Relaxed structures: Nb2O5

Biaxial strain was applied to Nb2O5 in the (100) plane. Positive strain is tensile. The atoms and the rest of the lattice relaxed, so that the only stress is the imposed one.

Nb2O5 (C2/m), -1.5% biaxial strain in the (100) plane, relaxed in HSE06 (doubtful: the result may have an error that comes from the set-up or the analysis):
{"group": "C2/m", "cell": {"a": 28.734, "b": 3.728, "c": 17.396, "beta": 124.07}, "sites": [["Nb", "4i", 0.0203, 0, 0.3705], ["Nb", "4i", 0.0604, 0, 0.1015], ["Nb", "4i", 0.0754, 0, 0.9022], ["Nb", "4i", 0.1113, 0, 0.6327], ["Nb", "4i", 0.1543, 0, 0.3715], ["Nb", "4i", 0.1593, 0.5, 0.1016], ["Nb", "4i", 0.2072, 0, 0.9011], ["Nb", "4i", 0.2465, 0, 0.632], ["O", "4i", 0.0152, 0, 0.9401], ["O", "4i", 0.0192, 0.5, 0.3497], ["O", "4i", 0.0253, 0, 0.7834], ["O", "4i", 0.0517, 0, 0.6477], ["O", "4i", 0.0642, 0, 0.4999], ["O", "4i", 0.0748, 0.5, 0.089], ["O", "4i", 0.0895, 0.5, 0.9459], ["O", "4i", 0.0926, 0, 0.3714], ["O", "4i", 0.1002, 0, 0.2236], ["O", "4i", 0.1243, 0.5, 0.6446], ["O", "4i", 0.1296, 0, 0.0743], ["O", "4i", 0.1444, 0, 0.9122], ["O", "4i", 0.1685, 0, 0.7794], ["O", "4i", 0.1689, 0.5, 0.3589], ["O", "4i", 0.1872, 0, 0.6373], ["O", "4i", 0.1961, 0.5, 0.2243], ["O", "4i", 0.2075, 0, 0.5006], ["O", "4i", 0.2153, 0.5, 0.0867], ["O", "4i", 0.227, 0.5, 0.9387], ["O", "4i", 0.2299, 0, 0.358]]}

Nb2O5 (C2/m), -1.5% biaxial strain in the (100) plane, relaxed in PBEsol (doubtful: the result may have an error that comes from the set-up or the analysis):
{"group": "C2/m", "cell": {"a": 28.744, "b": 3.741, "c": 17.388, "beta": 124.05}, "sites": [["Nb", "4i", 0.0196, 0, 0.3691], ["Nb", "4i", 0.0603, 0, 0.1004], ["Nb", "4i", 0.0754, 0, 0.9029], ["Nb", "4i", 0.1117, 0, 0.6324], ["Nb", "4i", 0.1543, 0, 0.3707], ["Nb", "4i", 0.1586, 0.5, 0.1006], ["Nb", "4i", 0.2077, 0, 0.9016], ["Nb", "4i", 0.2471, 0, 0.6322], ["O", "4i", 0.0156, 0, 0.9407], ["O", "4i", 0.0191, 0.5, 0.3487], ["O", "4i", 0.0246, 0, 0.783], ["O", "4i", 0.0526, 0, 0.6502], ["O", "4i", 0.0636, 0, 0.4996], ["O", "4i", 0.0746, 0.5, 0.0882], ["O", "4i", 0.0893, 0.5, 0.9462], ["O", "4i", 0.0925, 0, 0.3715], ["O", "4i", 0.1007, 0, 0.2238], ["O", "4i", 0.1247, 0.5, 0.644], ["O", "4i", 0.1291, 0, 0.0735], ["O", "4i", 0.1446, 0, 0.913], ["O", "4i", 0.1687, 0, 0.7789], ["O", "4i", 0.1689, 0.5, 0.3582], ["O", "4i", 0.1872, 0, 0.6375], ["O", "4i", 0.1957, 0.5, 0.2242], ["O", "4i", 0.2084, 0, 0.5006], ["O", "4i", 0.215, 0.5, 0.0853], ["O", "4i", 0.2275, 0.5, 0.939], ["O", "4i", 0.2292, 0, 0.3567]]}

Nb2O5 (C2/m), -1.5% biaxial strain in the (100) plane, relaxed in r2SCAN (doubtful: the result may have an error that comes from the set-up or the analysis):
{"group": "C2/m", "cell": {"a": 28.825, "b": 3.743, "c": 17.447, "beta": 124.06}, "sites": [["Nb", "4i", 0.0199, 0, 0.37], ["Nb", "4i", 0.0603, 0, 0.1015], ["Nb", "4i", 0.0751, 0, 0.9021], ["Nb", "4i", 0.1113, 0, 0.6326], ["Nb", "4i", 0.1543, 0, 0.3716], ["Nb", "4i", 0.159, 0.5, 0.1011], ["Nb", "4i", 0.2073, 0, 0.901], ["Nb", "4i", 0.2467, 0, 0.632], ["O", "4i", 0.0155, 0, 0.9406], ["O", "4i", 0.0193, 0.5, 0.3495], ["O", "4i", 0.024, 0, 0.783], ["O", "4i", 0.053, 0, 0.6515], ["O", "4i", 0.0624, 0, 0.4999], ["O", "4i", 0.0747, 0.5, 0.089], ["O", "4i", 0.0893, 0.5, 0.9458], ["O", "4i", 0.0932, 0, 0.3738], ["O", "4i", 0.1, 0, 0.2243], ["O", "4i", 0.1242, 0.5, 0.6437], ["O", "4i", 0.1294, 0, 0.074], ["O", "4i", 0.1441, 0, 0.9113], ["O", "4i", 0.1687, 0.5, 0.3584], ["O", "4i", 0.1693, 0, 0.7789], ["O", "4i", 0.1864, 0, 0.6358], ["O", "4i", 0.1963, 0.5, 0.2243], ["O", "4i", 0.2087, 0, 0.5008], ["O", "4i", 0.2148, 0.5, 0.0849], ["O", "4i", 0.2272, 0.5, 0.9387], ["O", "4i", 0.2296, 0, 0.3572]]}

Nb2O5 (C2/m), -1.5% biaxial strain in the (100) plane, relaxed in r2SCAN+rVV10 (doubtful: the result may have an error that comes from the set-up or the analysis):
{"group": "C2/m", "cell": {"a": 28.736, "b": 3.737, "c": 17.392, "beta": 124.05}, "sites": [["Nb", "4i", 0.0195, 0, 0.3698], ["Nb", "4i", 0.0603, 0, 0.1018], ["Nb", "4i", 0.0746, 0, 0.9015], ["Nb", "4i", 0.1112, 0, 0.6326], ["Nb", "4i", 0.1544, 0, 0.372], ["Nb", "4i", 0.1587, 0.5, 0.1005], ["Nb", "4i", 0.2074, 0, 0.9009], ["Nb", "4i", 0.2468, 0, 0.6321], ["O", "4i", 0.0158, 0, 0.9413], ["O", "4i", 0.0195, 0.5, 0.3494], ["O", "4i", 0.0224, 0, 0.7826], ["O", "4i", 0.0545, 0, 0.6559], ["O", "4i", 0.0602, 0, 0.5], ["O", "4i", 0.0748, 0.5, 0.0893], ["O", "4i", 0.089, 0.5, 0.9456], ["O", "4i", 0.094, 0, 0.3769], ["O", "4i", 0.0994, 0, 0.2248], ["O", "4i", 0.1243, 0.5, 0.6428], ["O", "4i", 0.1291, 0, 0.0737], ["O", "4i", 0.1434, 0, 0.9098], ["O", "4i", 0.1683, 0.5, 0.3577], ["O", "4i", 0.1704, 0, 0.7787], ["O", "4i", 0.1856, 0, 0.6338], ["O", "4i", 0.1965, 0.5, 0.2242], ["O", "4i", 0.21, 0, 0.5009], ["O", "4i", 0.2141, 0.5, 0.083], ["O", "4i", 0.2274, 0.5, 0.9388], ["O", "4i", 0.2292, 0, 0.3563]]}

Nb2O5 (C2/m), +1.5% biaxial strain in the (100) plane, relaxed in HSE06 (doubtful: the result may have an error that comes from the set-up or the analysis):
{"group": "C2/m", "cell": {"a": 28.579, "b": 3.841, "c": 17.926, "beta": 126.06}, "sites": [["Nb", "4i", 0.0218, 0, 0.3733], ["Nb", "4i", 0.0624, 0, 0.1021], ["Nb", "4i", 0.0754, 0, 0.9028], ["Nb", "4i", 0.1126, 0, 0.6346], ["Nb", "4i", 0.1556, 0, 0.372], ["Nb", "4i", 0.1579, 0.5, 0.1008], ["Nb", "4i", 0.2085, 0, 0.9031], ["Nb", "4i", 0.2482, 0, 0.6329], ["O", "4i", 0.0145, 0, 0.9402], ["O", "4i", 0.0199, 0.5, 0.3573], ["O", "4i", 0.0257, 0, 0.7837], ["O", "4i", 0.0512, 0, 0.6447], ["O", "4i", 0.0674, 0, 0.5014], ["O", "4i", 0.0749, 0.5, 0.0893], ["O", "4i", 0.0884, 0.5, 0.9445], ["O", "4i", 0.091, 0, 0.3649], ["O", "4i", 0.103, 0, 0.2233], ["O", "4i", 0.1225, 0.5, 0.6441], ["O", "4i", 0.1306, 0, 0.0755], ["O", "4i", 0.1454, 0, 0.9144], ["O", "4i", 0.1686, 0, 0.7817], ["O", "4i", 0.169, 0.5, 0.3606], ["O", "4i", 0.1882, 0, 0.6373], ["O", "4i", 0.1961, 0.5, 0.2233], ["O", "4i", 0.2073, 0, 0.5012], ["O", "4i", 0.2144, 0.5, 0.0863], ["O", "4i", 0.226, 0.5, 0.9385], ["O", "4i", 0.2306, 0, 0.3597]]}

Nb2O5 (C2/m), +1.5% biaxial strain in the (100) plane, relaxed in PBEsol (doubtful: the result may have an error that comes from the set-up or the analysis):
{"group": "C2/m", "cell": {"a": 28.6, "b": 3.855, "c": 17.918, "beta": 126.09}, "sites": [["Nb", "4i", 0.0206, 0, 0.3709], ["Nb", "4i", 0.0623, 0, 0.1008], ["Nb", "4i", 0.0756, 0, 0.9036], ["Nb", "4i", 0.113, 0, 0.6336], ["Nb", "4i", 0.1554, 0, 0.3708], ["Nb", "4i", 0.1571, 0.5, 0.0996], ["Nb", "4i", 0.2089, 0, 0.9036], ["Nb", "4i", 0.2488, 0, 0.633], ["O", "4i", 0.0149, 0, 0.9408], ["O", "4i", 0.0195, 0.5, 0.3557], ["O", "4i", 0.0253, 0, 0.7831], ["O", "4i", 0.0519, 0, 0.6465], ["O", "4i", 0.067, 0, 0.5008], ["O", "4i", 0.0744, 0.5, 0.0882], ["O", "4i", 0.088, 0.5, 0.9445], ["O", "4i", 0.0906, 0, 0.3643], ["O", "4i", 0.1037, 0, 0.2234], ["O", "4i", 0.123, 0.5, 0.644], ["O", "4i", 0.1302, 0, 0.0744], ["O", "4i", 0.1457, 0, 0.9158], ["O", "4i", 0.1687, 0, 0.7812], ["O", "4i", 0.1688, 0.5, 0.3597], ["O", "4i", 0.1883, 0, 0.6379], ["O", "4i", 0.1955, 0.5, 0.2231], ["O", "4i", 0.2081, 0, 0.5013], ["O", "4i", 0.2142, 0.5, 0.0852], ["O", "4i", 0.2261, 0.5, 0.9384], ["O", "4i", 0.2302, 0, 0.3589]]}

Nb2O5 (C2/m), +1.5% biaxial strain in the (100) plane, relaxed in r2SCAN (doubtful: the result may have an error that comes from the set-up or the analysis):
{"group": "C2/m", "cell": {"a": 28.682, "b": 3.857, "c": 17.979, "beta": 126.06}, "sites": [["Nb", "4i", 0.0211, 0, 0.372], ["Nb", "4i", 0.0623, 0, 0.1018], ["Nb", "4i", 0.0753, 0, 0.9028], ["Nb", "4i", 0.1128, 0, 0.634], ["Nb", "4i", 0.1555, 0, 0.3716], ["Nb", "4i", 0.1576, 0.5, 0.1002], ["Nb", "4i", 0.2085, 0, 0.903], ["Nb", "4i", 0.2484, 0, 0.633], ["O", "4i", 0.0147, 0, 0.9404], ["O", "4i", 0.0197, 0.5, 0.3564], ["O", "4i", 0.0251, 0, 0.7831], ["O", "4i", 0.0517, 0, 0.6461], ["O", "4i", 0.0669, 0, 0.5011], ["O", "4i", 0.0745, 0.5, 0.0887], ["O", "4i", 0.0881, 0.5, 0.9443], ["O", "4i", 0.091, 0, 0.3654], ["O", "4i", 0.1033, 0, 0.2237], ["O", "4i", 0.1228, 0.5, 0.6442], ["O", "4i", 0.1304, 0, 0.0749], ["O", "4i", 0.1454, 0, 0.9148], ["O", "4i", 0.1688, 0, 0.7813], ["O", "4i", 0.1689, 0.5, 0.3603], ["O", "4i", 0.188, 0, 0.6373], ["O", "4i", 0.1958, 0.5, 0.2232], ["O", "4i", 0.2079, 0, 0.5015], ["O", "4i", 0.2141, 0.5, 0.0853], ["O", "4i", 0.226, 0.5, 0.9383], ["O", "4i", 0.2304, 0, 0.3592]]}

Nb2O5 (C2/m), +1.5% biaxial strain in the (100) plane, relaxed in r2SCAN+rVV10 (doubtful: the result may have an error that comes from the set-up or the analysis):
{"group": "C2/m", "cell": {"a": 28.616, "b": 3.851, "c": 17.922, "beta": 126.03}, "sites": [["Nb", "4i", 0.0208, 0, 0.3714], ["Nb", "4i", 0.0623, 0, 0.1016], ["Nb", "4i", 0.0749, 0, 0.9028], ["Nb", "4i", 0.1128, 0, 0.6339], ["Nb", "4i", 0.1556, 0, 0.3716], ["Nb", "4i", 0.1575, 0.5, 0.0996], ["Nb", "4i", 0.2084, 0, 0.9032], ["Nb", "4i", 0.2486, 0, 0.6333], ["O", "4i", 0.0149, 0, 0.9407], ["O", "4i", 0.0195, 0.5, 0.3557], ["O", "4i", 0.0244, 0, 0.7827], ["O", "4i", 0.0521, 0, 0.6472], ["O", "4i", 0.0667, 0, 0.501], ["O", "4i", 0.0742, 0.5, 0.0882], ["O", "4i", 0.0878, 0.5, 0.9443], ["O", "4i", 0.0911, 0, 0.3657], ["O", "4i", 0.1034, 0, 0.2238], ["O", "4i", 0.123, 0.5, 0.6442], ["O", "4i", 0.1302, 0, 0.0745], ["O", "4i", 0.1453, 0, 0.9152], ["O", "4i", 0.1688, 0.5, 0.3599], ["O", "4i", 0.1689, 0, 0.7813], ["O", "4i", 0.1881, 0, 0.6377], ["O", "4i", 0.1954, 0.5, 0.2228], ["O", "4i", 0.2083, 0, 0.5017], ["O", "4i", 0.214, 0.5, 0.0845], ["O", "4i", 0.2261, 0.5, 0.9384], ["O", "4i", 0.2302, 0, 0.3586]]}

Nb2O5 (C2/m), +3% biaxial strain in the (100) plane, relaxed in HSE06 (doubtful: the result may have an error that comes from the set-up or the analysis):
{"group": "C2/m", "cell": {"a": 28.511, "b": 3.898, "c": 18.191, "beta": 126.94}, "sites": [["Nb", "4i", 0.0236, 0, 0.3763], ["Nb", "4i", 0.0633, 0, 0.103], ["Nb", "4i", 0.0755, 0, 0.9035], ["Nb", "4i", 0.1133, 0, 0.6368], ["Nb", "4i", 0.1564, 0, 0.3728], ["Nb", "4i", 0.1573, 0.5, 0.1008], ["Nb", "4i", 0.2091, 0, 0.9043], ["Nb", "4i", 0.249, 0, 0.6335], ["O", "4i", 0.0144, 0, 0.9406], ["O", "4i", 0.021, 0.5, 0.3615], ["O", "4i", 0.026, 0, 0.7849], ["O", "4i", 0.0507, 0, 0.6431], ["O", "4i", 0.0687, 0, 0.5027], ["O", "4i", 0.075, 0.5, 0.0899], ["O", "4i", 0.0882, 0.5, 0.9446], ["O", "4i", 0.0905, 0, 0.3633], ["O", "4i", 0.1038, 0, 0.2235], ["O", "4i", 0.1221, 0.5, 0.6446], ["O", "4i", 0.1314, 0, 0.0771], ["O", "4i", 0.1461, 0, 0.9156], ["O", "4i", 0.1685, 0, 0.783], ["O", "4i", 0.1689, 0.5, 0.3612], ["O", "4i", 0.1884, 0, 0.6365], ["O", "4i", 0.1962, 0.5, 0.2232], ["O", "4i", 0.2074, 0, 0.5013], ["O", "4i", 0.214, 0.5, 0.0866], ["O", "4i", 0.2257, 0.5, 0.9386], ["O", "4i", 0.231, 0, 0.3608]]}

Nb2O5 (C2/m), +3% biaxial strain in the (100) plane, relaxed in PBEsol (doubtful: the result may have an error that comes from the set-up or the analysis):
{"group": "C2/m", "cell": {"a": 28.54, "b": 3.912, "c": 18.183, "beta": 127.03}, "sites": [["Nb", "4i", 0.0216, 0, 0.3726], ["Nb", "4i", 0.0632, 0, 0.1013], ["Nb", "4i", 0.0757, 0, 0.9041], ["Nb", "4i", 0.1136, 0, 0.6347], ["Nb", "4i", 0.156, 0, 0.371], ["Nb", "4i", 0.1565, 0.5, 0.0994], ["Nb", "4i", 0.2096, 0, 0.9046], ["Nb", "4i", 0.2496, 0, 0.6334], ["O", "4i", 0.0147, 0, 0.9412], ["O", "4i", 0.0203, 0.5, 0.359], ["O", "4i", 0.0258, 0, 0.7837], ["O", "4i", 0.0515, 0, 0.6447], ["O", "4i", 0.0684, 0, 0.5017], ["O", "4i", 0.0743, 0.5, 0.0884], ["O", "4i", 0.0876, 0.5, 0.9442], ["O", "4i", 0.0899, 0, 0.3619], ["O", "4i", 0.1046, 0, 0.2234], ["O", "4i", 0.1225, 0.5, 0.6439], ["O", "4i", 0.131, 0, 0.0757], ["O", "4i", 0.1464, 0, 0.9173], ["O", "4i", 0.1685, 0, 0.7823], ["O", "4i", 0.1686, 0.5, 0.3601], ["O", "4i", 0.1887, 0, 0.6375], ["O", "4i", 0.1955, 0.5, 0.2228], ["O", "4i", 0.2078, 0, 0.5014], ["O", "4i", 0.2138, 0.5, 0.0853], ["O", "4i", 0.2255, 0.5, 0.9382], ["O", "4i", 0.2308, 0, 0.3601]]}

Nb2O5 (C2/m), +3% biaxial strain in the (100) plane, relaxed in r2SCAN (doubtful: the result may have an error that comes from the set-up or the analysis):
{"group": "C2/m", "cell": {"a": 28.618, "b": 3.914, "c": 18.245, "beta": 126.98}, "sites": [["Nb", "4i", 0.0222, 0, 0.374], ["Nb", "4i", 0.0632, 0, 0.1025], ["Nb", "4i", 0.0754, 0, 0.9035], ["Nb", "4i", 0.1134, 0, 0.6354], ["Nb", "4i", 0.1561, 0, 0.372], ["Nb", "4i", 0.157, 0.5, 0.1002], ["Nb", "4i", 0.2092, 0, 0.9041], ["Nb", "4i", 0.2492, 0, 0.6334], ["O", "4i", 0.0145, 0, 0.9408], ["O", "4i", 0.0205, 0.5, 0.36], ["O", "4i", 0.0256, 0, 0.7839], ["O", "4i", 0.0514, 0, 0.6447], ["O", "4i", 0.0681, 0, 0.5022], ["O", "4i", 0.0745, 0.5, 0.0891], ["O", "4i", 0.0878, 0.5, 0.9443], ["O", "4i", 0.0904, 0, 0.3633], ["O", "4i", 0.1042, 0, 0.2238], ["O", "4i", 0.1224, 0.5, 0.6442], ["O", "4i", 0.1312, 0, 0.0763], ["O", "4i", 0.1462, 0, 0.9164], ["O", "4i", 0.1686, 0, 0.7825], ["O", "4i", 0.1687, 0.5, 0.3607], ["O", "4i", 0.1883, 0, 0.6367], ["O", "4i", 0.1959, 0.5, 0.2231], ["O", "4i", 0.2079, 0, 0.5016], ["O", "4i", 0.2138, 0.5, 0.0854], ["O", "4i", 0.2255, 0.5, 0.9382], ["O", "4i", 0.2309, 0, 0.3604]]}

Nb2O5 (C2/m), +3% biaxial strain in the (100) plane, relaxed in r2SCAN+rVV10 (doubtful: the result may have an error that comes from the set-up or the analysis):
{"group": "C2/m", "cell": {"a": 28.552, "b": 3.908, "c": 18.187, "beta": 126.97}, "sites": [["Nb", "4i", 0.0217, 0, 0.3731], ["Nb", "4i", 0.0632, 0, 0.1022], ["Nb", "4i", 0.0751, 0, 0.9033], ["Nb", "4i", 0.1134, 0, 0.635], ["Nb", "4i", 0.1561, 0, 0.3719], ["Nb", "4i", 0.1569, 0.5, 0.0995], ["Nb", "4i", 0.2091, 0, 0.9042], ["Nb", "4i", 0.2494, 0, 0.6336], ["O", "4i", 0.0147, 0, 0.9411], ["O", "4i", 0.0204, 0.5, 0.3592], ["O", "4i", 0.0249, 0, 0.7833], ["O", "4i", 0.0519, 0, 0.6462], ["O", "4i", 0.0676, 0, 0.5019], ["O", "4i", 0.0743, 0.5, 0.0886], ["O", "4i", 0.0874, 0.5, 0.9441], ["O", "4i", 0.0905, 0, 0.3635], ["O", "4i", 0.1043, 0, 0.2238], ["O", "4i", 0.1225, 0.5, 0.6442], ["O", "4i", 0.131, 0, 0.0757], ["O", "4i", 0.146, 0, 0.9167], ["O", "4i", 0.1686, 0.5, 0.3602], ["O", "4i", 0.1689, 0, 0.7824], ["O", "4i", 0.1883, 0, 0.6369], ["O", "4i", 0.1956, 0.5, 0.2227], ["O", "4i", 0.2083, 0, 0.5018], ["O", "4i", 0.2136, 0.5, 0.0846], ["O", "4i", 0.2254, 0.5, 0.9382], ["O", "4i", 0.2308, 0, 0.3599]]}

Nb2O5 (C2/m), +3% biaxial strain in the (100) plane, other dimensions held, relaxed in HSE06:
{"group": "C2/m", "cell": {"a": 28.94, "b": 3.898, "c": 18.191, "beta": 125.89}, "sites": [["Nb", "4i", 0.0273, 0, 0.3824], ["Nb", "4i", 0.0627, 0, 0.1041], ["Nb", "4i", 0.0764, 0, 0.9067], ["Nb", "4i", 0.1132, 0, 0.6423], ["Nb", "4i", 0.157, 0, 0.3751], ["Nb", "4i", 0.1584, 0.5, 0.1032], ["Nb", "4i", 0.2082, 0, 0.9055], ["Nb", "4i", 0.2488, 0, 0.6342], ["O", "4i", 0.0139, 0, 0.9391], ["O", "4i", 0.0219, 0.5, 0.3645], ["O", "4i", 0.0284, 0, 0.7906], ["O", "4i", 0.0494, 0, 0.6402], ["O", "4i", 0.0696, 0, 0.5047], ["O", "4i", 0.0754, 0.5, 0.0914], ["O", "4i", 0.0905, 0.5, 0.9474], ["O", "4i", 0.0916, 0, 0.3667], ["O", "4i", 0.1024, 0, 0.2232], ["O", "4i", 0.122, 0.5, 0.6467], ["O", "4i", 0.1314, 0, 0.0785], ["O", "4i", 0.147, 0, 0.916], ["O", "4i", 0.1681, 0, 0.7839], ["O", "4i", 0.1693, 0.5, 0.3631], ["O", "4i", 0.1893, 0, 0.6372], ["O", "4i", 0.1963, 0.5, 0.2248], ["O", "4i", 0.2065, 0, 0.5008], ["O", "4i", 0.2146, 0.5, 0.0897], ["O", "4i", 0.2265, 0.5, 0.9402], ["O", "4i", 0.2308, 0, 0.3617]]}

Nb2O5 (C2/m), +3% biaxial strain in the (100) plane, other dimensions held, relaxed in PBEsol (doubtful: the result may have an error that comes from the set-up or the analysis):
{"group": "C2/m", "cell": {"a": 28.956, "b": 3.912, "c": 18.183, "beta": 125.89}, "sites": [["Nb", "4i", 0.0241, 0, 0.3769], ["Nb", "4i", 0.0623, 0, 0.1018], ["Nb", "4i", 0.0774, 0, 0.9056], ["Nb", "4i", 0.1131, 0, 0.6376], ["Nb", "4i", 0.156, 0, 0.3718], ["Nb", "4i", 0.1574, 0.5, 0.1022], ["Nb", "4i", 0.2096, 0, 0.9044], ["Nb", "4i", 0.2485, 0, 0.6323], ["O", "4i", 0.0141, 0, 0.9399], ["O", "4i", 0.0208, 0.5, 0.361], ["O", "4i", 0.0285, 0, 0.7873], ["O", "4i", 0.0497, 0, 0.6407], ["O", "4i", 0.0691, 0, 0.5026], ["O", "4i", 0.0751, 0.5, 0.0899], ["O", "4i", 0.0898, 0.5, 0.946], ["O", "4i", 0.0906, 0, 0.3637], ["O", "4i", 0.1035, 0, 0.2229], ["O", "4i", 0.1219, 0.5, 0.6446], ["O", "4i", 0.1309, 0, 0.0769], ["O", "4i", 0.1472, 0, 0.9161], ["O", "4i", 0.1683, 0, 0.7824], ["O", "4i", 0.1693, 0.5, 0.3618], ["O", "4i", 0.1888, 0, 0.6372], ["O", "4i", 0.1961, 0.5, 0.2245], ["O", "4i", 0.2065, 0, 0.5003], ["O", "4i", 0.2143, 0.5, 0.0881], ["O", "4i", 0.2265, 0.5, 0.939], ["O", "4i", 0.2309, 0, 0.3613]]}

Nb2O5 (C2/m), +3% biaxial strain in the (100) plane, other dimensions held, relaxed in r2SCAN (doubtful: the result may have an error that comes from the set-up or the analysis):
{"group": "C2/m", "cell": {"a": 29.042, "b": 3.914, "c": 18.245, "beta": 125.88}, "sites": [["Nb", "4i", 0.0252, 0, 0.379], ["Nb", "4i", 0.0624, 0, 0.1032], ["Nb", "4i", 0.0768, 0, 0.9053], ["Nb", "4i", 0.1129, 0, 0.6391], ["Nb", "4i", 0.1563, 0, 0.3733], ["Nb", "4i", 0.158, 0.5, 0.1027], ["Nb", "4i", 0.2089, 0, 0.9044], ["Nb", "4i", 0.2483, 0, 0.633], ["O", "4i", 0.0139, 0, 0.9392], ["O", "4i", 0.0212, 0.5, 0.3622], ["O", "4i", 0.0282, 0, 0.788], ["O", "4i", 0.0497, 0, 0.6409], ["O", "4i", 0.069, 0, 0.5034], ["O", "4i", 0.0752, 0.5, 0.0905], ["O", "4i", 0.0899, 0.5, 0.9461], ["O", "4i", 0.0911, 0, 0.3653], ["O", "4i", 0.1031, 0, 0.2234], ["O", "4i", 0.1219, 0.5, 0.6452], ["O", "4i", 0.1312, 0, 0.0775], ["O", "4i", 0.147, 0, 0.9157], ["O", "4i", 0.1682, 0, 0.7827], ["O", "4i", 0.1693, 0.5, 0.3625], ["O", "4i", 0.1888, 0, 0.637], ["O", "4i", 0.1962, 0.5, 0.2246], ["O", "4i", 0.2066, 0, 0.5007], ["O", "4i", 0.2144, 0.5, 0.0885], ["O", "4i", 0.2264, 0.5, 0.9392], ["O", "4i", 0.231, 0, 0.3614]]}

Nb2O5 (C2/m), +3% biaxial strain in the (100) plane, other dimensions held, relaxed in r2SCAN+rVV10 (doubtful: the result may have an error that comes from the set-up or the analysis):
{"group": "C2/m", "cell": {"a": 28.963, "b": 3.908, "c": 18.187, "beta": 125.85}, "sites": [["Nb", "4i", 0.0244, 0, 0.3776], ["Nb", "4i", 0.0624, 0, 0.1027], ["Nb", "4i", 0.0765, 0, 0.9049], ["Nb", "4i", 0.1129, 0, 0.6379], ["Nb", "4i", 0.1561, 0, 0.3728], ["Nb", "4i", 0.1578, 0.5, 0.1022], ["Nb", "4i", 0.2089, 0, 0.9042], ["Nb", "4i", 0.2484, 0, 0.6329], ["O", "4i", 0.0142, 0, 0.9397], ["O", "4i", 0.021, 0.5, 0.3612], ["O", "4i", 0.0278, 0, 0.787], ["O", "4i", 0.0499, 0, 0.6417], ["O", "4i", 0.0688, 0, 0.503], ["O", "4i", 0.0749, 0.5, 0.09], ["O", "4i", 0.0895, 0.5, 0.9459], ["O", "4i", 0.091, 0, 0.3649], ["O", "4i", 0.1033, 0, 0.2234], ["O", "4i", 0.122, 0.5, 0.6449], ["O", "4i", 0.1309, 0, 0.0769], ["O", "4i", 0.1469, 0, 0.9161], ["O", "4i", 0.1683, 0, 0.7826], ["O", "4i", 0.1693, 0.5, 0.362], ["O", "4i", 0.1887, 0, 0.6373], ["O", "4i", 0.196, 0.5, 0.2243], ["O", "4i", 0.2069, 0, 0.5008], ["O", "4i", 0.2143, 0.5, 0.0877], ["O", "4i", 0.2263, 0.5, 0.9391], ["O", "4i", 0.2309, 0, 0.3611]]}
